Relaxed structures from a DFT study of Rh on Si's site in Si3N4 (P31c)

They can include metastable forms and reference structures, such as a clean host or a free molecule. Learned potentials proposed many of the starting structures, and made any amorphous part.

A periodic cell (N48RhSi35, charge -2, net moment 3 μB), relaxed in HSE06:
84
Lattice="3.8763 -6.7139 5.6197 -7.7525 0 5.6197 -3.8763 -6.7139 -5.6197" pbc="T T T"
N -3.847 -6.744 -3.997
N -2.707 -8.878 -2.624
N -6.346 -6.705 -2.577
N -2.545 -4.627 -2.594
N -5.045 -9.332 -1.304
N -8.79 -6.401 -1.267
N -1.019 -6.378 -1.259
N -1.144 -2.637 -1.273
Si -3.57 -8.396 -1.172
N -3.899 -6.667 -1.222
Si -5.519 -6.108 -1.162
Si -2.554 -5.586 -1.16
N -5.681 -4.386 -1.165
Rh -1.309 -10.134 -0.022
Si -6.161 -9.591 -0.005
Si -7.967 -7.257 0.002
Si -0.197 -7.244 0.01
Si -5.241 -3.254 0.032
Si -2.306 -2.878 0.001
N -2.797 -8.683 0.241
N -6.323 -6.746 0.228
N -2.682 -4.563 0.221
N -8.763 -7.034 1.543
N -1.047 -7.001 1.527
N -1.69 -2.302 1.528
N -5.591 -9.022 1.55
Si -10.3 -7.858 1.636
Si -2.579 -7.821 1.623
N -5.012 -4.052 1.555
Si -1.618 -0.555 1.645
Si 0.324 -11.744 1.682
Si -5.502 -7.285 1.659
N -3.897 -6.669 1.701
Si -3.562 -4.995 1.657
N -1.119 -10.963 1.838
N -0.033 -4.504 2.425
N -3.879 -11.183 2.515
N -7.719 -4.482 2.494
Si 1.543 -3.856 2.735
Si -4.099 -12.861 2.822
Si -5.218 -10.15 2.821
Si -7.976 -6.163 2.831
Si -0.221 -6.193 2.8
Si -6.165 -3.818 2.805
Si -9.066 -3.445 2.798
Si -1.341 -3.443 2.794
Si -2.309 -10.523 2.874
N -6.499 -11.314 3.031
N -2.662 -8.82 3.042
N 1.35 -6.89 3.024
N -6.326 -6.679 3.045
N -2.63 -4.587 3.039
N -6.542 -2.137 3.022
N 2.19 -4.624 4.044
N -1.028 -6.391 4.35
N -5.536 -4.385 4.316
N -4.975 -9.365 4.353
Si 2.23 -6.229 4.376
Si -6.464 -12.302 4.464
Si -3.547 -8.403 4.455
N -3.872 -6.699 4.48
Si -5.502 -6.117 4.47
Si -2.556 -5.575 4.462
Si -7.424 -1.718 4.454
N -7.565 -8.8 5.207
N -0.008 -8.948 5.319
N -3.853 -2.219 5.282
Si -6.163 -9.599 5.609
Si -0.22 -7.257 5.623
Si -5.191 -3.257 5.578
N 1.431 -6.763 5.825
N -2.669 -4.562 5.848
N -6.472 -2.117 5.817
N -6.529 -11.298 5.855
N -2.615 -8.78 5.854
N -6.317 -6.615 5.887
N -5.485 -9.045 7.127
N -5.03 -4.058 7.087
Si -5.517 -7.311 7.248
N -1.028 -7.003 7.159
Si -2.566 -7.805 7.277
N -3.889 -6.693 7.29
Si -3.585 -4.987 7.279
N -3.868 -6.757 10.073

A periodic cell (N48RhSi35, charge -3, net moment 2 μB), relaxed in HSE06:
84
Lattice="3.8763 -6.7139 5.6197 -7.7525 0 5.6197 -3.8763 -6.7139 -5.6197" pbc="T T T"
Si -5.47 -7.013 -3.963
N -3.74 -6.822 -4.04
N -2.657 -8.866 -2.594
N -2.619 -4.554 -2.611
N -6.431 -6.823 -2.501
N -1.684 -11.219 -1.362
N -5.018 -9.311 -1.282
N -8.822 -6.431 -1.267
N -1.044 -6.339 -1.28
N -5.673 -4.347 -1.253
N -1.161 -2.612 -1.275
Si -3.55 -8.35 -1.189
N -3.921 -6.628 -1.248
Si -5.552 -6.079 -1.194
Si -2.583 -5.535 -1.176
Si -6.147 -9.584 -0.007
Si -7.958 -7.265 -0.011
Si -0.255 -7.258 -0.008
Si -5.261 -3.252 -0.013
Si -2.305 -2.809 0.037
N -2.696 -8.564 0.186
N -6.329 -6.709 0.224
N -2.685 -4.521 0.217
Rh -1.346 -10.134 0.483
N -5.576 -9.007 1.544
N -8.729 -7.063 1.539
N -1.047 -6.955 1.536
N -5.044 -4.047 1.531
N -1.68 -2.222 1.538
Si 0.355 -11.827 1.64
Si -10.245 -7.923 1.629
Si -2.575 -7.791 1.63
Si -5.504 -7.263 1.644
Si -3.568 -4.961 1.646
N -3.903 -6.637 1.695
N -1.322 -11.709 1.847
N -3.923 -11.208 2.511
N -7.75 -4.467 2.49
N -0.005 -4.452 2.479
Si -2.311 -10.564 2.697
Si -4.125 -12.894 2.833
Si -5.232 -10.149 2.822
Si -7.982 -6.156 2.817
Si -0.227 -6.134 2.801
Si -6.186 -3.81 2.798
Si -9.097 -3.413 2.795
Si -1.334 -3.373 2.781
Si 1.587 -3.837 2.86
N -6.516 -11.312 3.033
N -2.702 -8.835 3.014
N 1.369 -6.776 3.01
N -6.335 -6.669 3.033
N -2.627 -4.548 3.026
N -6.566 -2.129 3.013
N -5.032 -9.334 4.344
N -1.041 -6.385 4.34
N -5.536 -4.387 4.31
Si -3.574 -8.41 4.436
Si 2.219 -6.151 4.404
Si -2.564 -5.562 4.438
Si -6.469 -12.298 4.465
N -3.88 -6.694 4.467
Si -5.513 -6.12 4.458
Si -7.438 -1.703 4.458
N -7.679 -8.843 5.23
N -0.03 -8.94 5.302
N -3.848 -2.234 5.293
Si -6.231 -9.585 5.61
Si -0.237 -7.257 5.616
Si -5.185 -3.284 5.598
N -2.646 -8.79 5.835
N 1.402 -6.784 5.784
N -2.674 -4.558 5.836
N -6.461 -2.149 5.797
N -6.47 -11.304 5.858
N -6.349 -6.638 5.853
N -5.531 -9.014 7.127
N -1.057 -7.005 7.148
N -5.034 -4.071 7.136
Si -5.537 -7.281 7.237
Si -2.586 -7.814 7.255
N -3.899 -6.69 7.268
Si -3.578 -4.989 7.271
N -3.886 -6.733 10.063

A periodic cell (N48RhSi35, charge -3), relaxed in DD-RSH-CAM:
84
Lattice="3.8763 -6.7139 5.6197 -7.7525 0 5.6197 -3.8763 -6.7139 -5.6197" pbc="T T T"
Si -5.467 -6.98 -3.981
N -3.731 -6.839 -4.023
N -2.646 -8.887 -2.603
N -2.615 -4.581 -2.611
N -6.426 -6.791 -2.513
N -1.574 -11.264 -1.482
N -5.006 -9.315 -1.281
N -8.816 -6.398 -1.258
N -1.043 -6.354 -1.274
N -5.607 -4.335 -1.268
N -1.16 -2.62 -1.273
Si -3.532 -8.365 -1.195
N -3.91 -6.648 -1.235
Si -5.537 -6.074 -1.202
Si -2.582 -5.547 -1.168
Si -6.144 -9.579 -0.008
Si -7.954 -7.253 -0.015
Si -0.292 -7.263 0.028
Si -5.253 -3.242 -0.008
Si -2.305 -2.805 0.045
N -2.662 -8.563 0.186
N -6.324 -6.703 0.213
N -2.693 -4.517 0.211
Rh -1.443 -10.129 0.48
N -5.573 -9.002 1.542
N -8.728 -7.059 1.537
N -5.047 -4.055 1.526
N -1.68 -2.218 1.541
Si -10.238 -7.934 1.628
Si -5.499 -7.256 1.636
N -1.071 -6.925 1.555
Si -3.565 -4.968 1.642
Si 0.354 -11.86 1.654
Si -2.567 -7.808 1.654
N -3.898 -6.644 1.684
N -1.331 -11.728 1.797
N -3.881 -11.166 2.539
N -7.756 -4.472 2.503
N -0.002 -4.454 2.494
Si -2.242 -10.498 2.705
Si -4.118 -12.853 2.839
Si -5.214 -10.133 2.832
Si -7.982 -6.159 2.822
Si -0.23 -6.131 2.811
Si 1.606 -3.86 2.824
Si -6.19 -3.816 2.79
Si -9.102 -3.425 2.805
Si -1.331 -3.374 2.779
N -6.486 -11.318 3.011
N 1.355 -6.797 2.991
N -6.336 -6.661 3.021
N -2.622 -4.554 3.022
N -6.566 -2.137 3.007
N -2.76 -8.799 3.055
N -1.044 -6.379 4.349
N -5.548 -4.388 4.303
N -5.088 -9.31 4.37
Si 2.237 -6.167 4.361
Si -2.568 -5.558 4.44
Si -6.484 -12.293 4.454
Si -3.612 -8.392 4.467
N -3.896 -6.676 4.481
Si -5.525 -6.119 4.452
Si -7.432 -1.715 4.455
N -0.028 -8.93 5.331
N -3.839 -2.221 5.29
N -7.778 -8.889 5.389
Si -6.267 -9.588 5.643
Si -0.23 -7.247 5.62
Si -5.173 -3.276 5.575
N -2.648 -8.786 5.841
N 1.415 -6.789 5.752
N -6.358 -6.703 5.824
N -2.677 -4.548 5.83
N -6.445 -2.145 5.788
N -6.543 -11.297 5.854
N -5.532 -9.03 7.139
N -5.029 -4.074 7.092
Si -5.542 -7.297 7.232
N -1.052 -6.984 7.154
Si -2.58 -7.806 7.26
N -3.904 -6.693 7.266
Si -3.579 -4.989 7.266
N -3.874 -6.755 10.057
